CdCoSeTe (Cm)

This crystal was modelled from CdMnSeTe (R3m; itself made from CdTe by substitution) by replacing Mn by Co.

How was it computed?
Our DFT code relaxed the cell in PBEsol, with our DFT code's soft PAW datasets, plane waves to 420 eV, Gaussian smearing of 0.1 eV. That geometry also served for PBE (VASP). A copy was also relaxed with the machine-learned potential PET-OMat-S.

Computing times, on virtual CPUs of a shared Intel Xeon (Granite Rapids) server
Method | k-points | One run
PBEsol (our DFT code) | 6×9×6 | 2.4 min on 12 CPUs
PBE (VASP) | 6×9×6 | not given
HSE06 (our DFT code) | 3×5×3 | 4.6 min on 6 CPUs
PET-OMat-S | n/a | under 1 s on 1 CPU
One run is the wall time to compute the 8-atom cell from scratch, at fixed geometry with those k-points, plus any analysis of its bands, orbitals and charges, which differs between methods.

The relaxed crystal lies within 0.1 Å of the higher symmetry R3m. In a test of crystals so near a higher symmetry, about one in twenty had stopped over 1 meV per atom short of its minimum. The density of states is a broadened average over interpolated bands, and can be 20% or more from the value at the Fermi level itself. Bulk CdCoSeTe was computed with one antiparallel order, which can lower its symmetry. At its relaxed geometry under PBEsol, the parallel order ends about 45 meV per magnetic atom higher, and no other order was tried.

What does the calculation predict?
Property | Method and value
Formation energy (eV/atom) | PBEsol gives −0.101, PET-OMat-S gives −0.165
Volume per atom (Å³) | PBEsol gives 25.53, PET-OMat-S gives 28.05
Bulk modulus (GPa) | PET-OMat-S gives 37
Density of states within 0.4 eV of E_F (states/eV per atom) | PBEsol gives 0.73, PBE gives 0.62

It has no band gap in PBEsol, and the states at the Fermi level are mainly Co d.

What is known of its stability?
At 0 K, PET-OMat-S finds no imaginary vibration in a supercell of 16 atoms.

Where are the atoms?
The crystal is monoclinic, Cm (No. 8), with a = 7.095 Å, b = 4.149 Å, c = 7.316 Å, β = 108.5°. Its sites are Co 2a (0.997, 0, 0.990); Se 2a (0.886, 0, 0.657); Cd 2a (0.500, 0, 0.503); Te 2a (0.366, 0, 0.099).